Relaxed structures: VZrCN

In VZrCN, every V atom was replaced by Cr or Nb. Each began in the structure of VZrCN, and the atoms and the lattice relaxed within its symmetry.

VZrCN (R3m), relaxed in rVV10 (VASP):
{"group": "R3m", "cell": {"a": 3.148, "c": 15.297}, "sites": [["C", "3a", 0, 0, 0.9917], ["N", "3a", 0, 0, 0.5061], ["V", "3a", 0, 0, 0.2532], ["Zr", "3a", 0, 0, 0.7491]]}

VZrCN (R3m), relaxed in rSCAN (VASP):
{"group": "R3m", "cell": {"a": 3.113, "c": 15.139}, "sites": [["C", "3a", 0, 0, 0.0084], ["N", "3a", 0, 0, 0.4937], ["V", "3a", 0, 0, 0.747], ["Zr", "3a", 0, 0, 0.2509]]}

VZrCN (R3m), relaxed in MS1 (VASP):
{"group": "R3m", "cell": {"a": 3.118, "c": 15.157}, "sites": [["C", "3a", 0, 0, 0.9919], ["N", "3a", 0, 0, 0.5065], ["V", "3a", 0, 0, 0.2528], ["Zr", "3a", 0, 0, 0.7488]]}

VZrCN (R3m), relaxed in HSE06 (our DFT code):
{"group": "R3m", "cell": {"a": 3.096, "c": 15.044}, "sites": [["C", "3a", 0, 0, 0.9915], ["N", "3a", 0, 0, 0.5066], ["V", "3a", 0, 0, 0.2529], ["Zr", "3a", 0, 0, 0.749]]}

CrZrCN (R3m), spin-polarized, not the ground state, relaxed in rVV10 (VASP):
{"group": "R3m", "cell": {"a": 3.203, "c": 14.911}, "sites": [["C", "3a", 0, 0, 0.0095], ["Cr", "3a", 0, 0, 0.7455], ["N", "3a", 0, 0, 0.4959], ["Zr", "3a", 0, 0, 0.2492]]}

CrZrCN (R3m), spin-polarized, not the ground state, relaxed in rSCAN (VASP):
{"group": "R3m", "cell": {"a": 3.187, "c": 14.822}, "sites": [["C", "3a", 0, 0, 0.9921], ["Cr", "3a", 0, 0, 0.2539], ["N", "3a", 0, 0, 0.503], ["Zr", "3a", 0, 0, 0.7509]]}

CrZrCN (R3m), spin-polarized, not the ground state, relaxed in MS1 (VASP):
{"group": "R3m", "cell": {"a": 3.193, "c": 14.83}, "sites": [["C", "3a", 0, 0, 0.0073], ["Cr", "3a", 0, 0, 0.7467], ["N", "3a", 0, 0, 0.4962], ["Zr", "3a", 0, 0, 0.2498]]}

CrZrCN (R3m), spin-polarized, not the ground state, relaxed in HSE06 (our DFT code):
{"group": "R3m", "cell": {"a": 3.187, "c": 14.835}, "sites": [["C", "3a", 0, 0, 0.0063], ["Cr", "3a", 0, 0, 0.7467], ["N", "3a", 0, 0, 0.4974], ["Zr", "3a", 0, 0, 0.2496]]}

NbZrCN (R3m), relaxed in rVV10 (VASP):
{"group": "R3m", "cell": {"a": 3.237, "c": 15.938}, "sites": [["C", "3a", 0, 0, 0.9969], ["N", "3a", 0, 0, 0.5022], ["Nb", "3a", 0, 0, 0.2531], ["Zr", "3a", 0, 0, 0.7478]]}

NbZrCN (R3m), relaxed in rSCAN (VASP):
{"group": "R3m", "cell": {"a": 3.204, "c": 15.779}, "sites": [["C", "3a", 0, 0, 0.0032], ["N", "3a", 0, 0, 0.4977], ["Nb", "3a", 0, 0, 0.747], ["Zr", "3a", 0, 0, 0.2522]]}

NbZrCN (R3m), relaxed in MS1 (VASP):
{"group": "R3m", "cell": {"a": 3.205, "c": 15.786}, "sites": [["C", "3a", 0, 0, 0.0031], ["N", "3a", 0, 0, 0.4977], ["Nb", "3a", 0, 0, 0.7468], ["Zr", "3a", 0, 0, 0.2524]]}

NbZrCN (R3m), held on the lattice of VZrCN, relaxed in r2SCAN (our DFT code):
{"group": "R3m", "cell": {"a": 3.117, "c": 15.158}, "sites": [["C", "3a", 0, 0, 0.003], ["N", "3a", 0, 0, 0.4976], ["Nb", "3a", 0, 0, 0.748], ["Zr", "3a", 0, 0, 0.2514]]}

NbZrCN (R3m), held on the lattice of VZrCN, relaxed in PBEsol (our DFT code):
{"group": "R3m", "cell": {"a": 3.093, "c": 15.037}, "sites": [["C", "3a", 0, 0, 0.0031], ["N", "3a", 0, 0, 0.4974], ["Nb", "3a", 0, 0, 0.7485], ["Zr", "3a", 0, 0, 0.2509]]}

NbZrCN (R3m), held on the lattice of VZrCN, relaxed in rVV10 (VASP):
{"group": "R3m", "cell": {"a": 3.148, "c": 15.296}, "sites": [["C", "3a", 0, 0, 0.003], ["N", "3a", 0, 0, 0.4977], ["Nb", "3a", 0, 0, 0.7479], ["Zr", "3a", 0, 0, 0.2514]]}

NbZrCN (R3m), held on the lattice of VZrCN, relaxed in rSCAN (VASP):
{"group": "R3m", "cell": {"a": 3.113, "c": 15.139}, "sites": [["C", "3a", 0, 0, 0.9969], ["N", "3a", 0, 0, 0.5024], ["Nb", "3a", 0, 0, 0.252], ["Zr", "3a", 0, 0, 0.7487]]}

NbZrCN (R3m), held on the lattice of VZrCN, relaxed in MS1 (VASP):
{"group": "R3m", "cell": {"a": 3.118, "c": 15.156}, "sites": [["C", "3a", 0, 0, 0.003], ["N", "3a", 0, 0, 0.4976], ["Nb", "3a", 0, 0, 0.7479], ["Zr", "3a", 0, 0, 0.2516]]}

NbZrCN (R3m), held on the lattice of VZrCN, relaxed in HSE06 (our DFT code):
{"group": "R3m", "cell": {"a": 3.096, "c": 15.043}, "sites": [["C", "3a", 0, 0, 0.9969], ["N", "3a", 0, 0, 0.5026], ["Nb", "3a", 0, 0, 0.2518], ["Zr", "3a", 0, 0, 0.7487]]}
